Computed properties of ZnGeN2 (R3m)

The starting structure is that of AlN (F-43m), with Al replaced by equal parts of Zn and Ge in one ordered arrangement.

How was it computed?
VASP relaxed the cell in PBEsol, with PBE PAW potentials (N, Zn, Ge_d), a 520 eV cutoff, Gaussian smearing of 0.02 eV. That geometry also served for the hybrid HSE06 (VASP). A copy was also relaxed with the machine-learned potential MACE-MPA-0.

Computing times, on virtual CPUs of a shared server
Method | k-points | One run
PBEsol (VASP) | 11×11×11 | not given
r2SCAN (GPAW) | 11×11×11 | 8.7 min on 4 CPUs
HSE06 (VASP) | 6×6×6 | not given
MACE-MPA-0 | n/a | under 1 s on 1 CPU
One run is the wall time to compute the 4-atom cell from scratch, at fixed geometry with those k-points, plus any analysis of its bands, orbitals and charges, which differs between methods.

Where are the atoms?
data_ZnGeN2
_symmetry_space_group_name_H-M 'R3m'
_symmetry_Int_Tables_number 160
_cell_length_a 3.183
_cell_length_b 3.183
_cell_length_c 15.757
_cell_angle_alpha 90
_cell_angle_beta 90
_cell_angle_gamma 120
loop_
_atom_site_label
_atom_site_fract_x
_atom_site_fract_y
_atom_site_fract_z
N1 0 0 0.3804
N2 0 0 0.8721
Zn1 0 0 0.0041
Ge1 0 0 0.4934

Zn has 4 N at 1.96 to 2.08 Å; Ge has 4 N at 1.78 to 1.97 Å.

What does the calculation predict?
Property | Method and value
Band gap (eV) | PBEsol gives 0.00, HSE06 gives 0.51
Formation energy (eV/atom) | PBEsol gives −0.152, MACE-MPA-0 gives −0.082
Volume per atom (Å³) | PBEsol gives 11.52, MACE-MPA-0 gives 12.13
Bulk modulus (GPa) | MACE-MPA-0 gives 147
Shear modulus (GPa) | MACE-MPA-0 gives 76
Highest TO phonon at Γ (cm⁻¹) | PBEsol gives 767, MACE-MPA-0 gives 712

It has no band gap in PBEsol.

What has been measured?
A sample of this composition has been made, with a cell that fits Pna21 (Blanton et al., 2017).

What is known of its stability?
At 0 K, PBEsol finds no imaginary vibration at the zone centre.